Relaxed structures: FeNiB2

Superlattices of FeNiB2 and CoNiB2 were built with (001) interfaces. Each has n planes of Fe and then n of Co, and n was varied. Indices refer to the conventional cell of the ordered crystal (Amm2). Each stands free: its atoms and lattice relaxed, so the two kinds of layer share one in-plane lattice. The two pure crystals are given unstrained, in the same structure.

FeCoNi2B4 (Pmm2), 2 + 2 superlattice, spin-polarized, relaxed in LDA (VASP):
{"group": "Pmm2", "cell": {"a": 2.829, "b": 2.975, "c": 14.361}, "sites": [["B", "1a", 0, 0, 0.2144], ["B", "1a", 0, 0, 0.7149], ["B", "1b", 0, 0.5, 0.2866], ["B", "1b", 0, 0.5, 0.7859], ["B", "1c", 0.5, 0, 0.465], ["B", "1c", 0.5, 0, 0.9645], ["B", "1d", 0.5, 0.5, 0.036], ["B", "1d", 0.5, 0.5, 0.5367], ["Co", "1a", 0, 0, 0.5714], ["Co", "1c", 0.5, 0, 0.8212], ["Fe", "1a", 0, 0, 0.0702], ["Fe", "1c", 0.5, 0, 0.3207], ["Ni", "1b", 0, 0.5, 0.4291], ["Ni", "1b", 0, 0.5, 0.9272], ["Ni", "1d", 0.5, 0.5, 0.1787], ["Ni", "1d", 0.5, 0.5, 0.6774]]}

CoNiB2 (Amm2), relaxed in LDA (VASP):
{"group": "Amm2", "cell": {"a": 2.957, "b": 2.849, "c": 7.159}, "sites": [["B", "2a", 0, 0, 0.57], ["B", "2b", 0.5, 0, 0.4278], ["Co", "2a", 0, 0, 0.8572], ["Ni", "2b", 0.5, 0, 0.145]]}
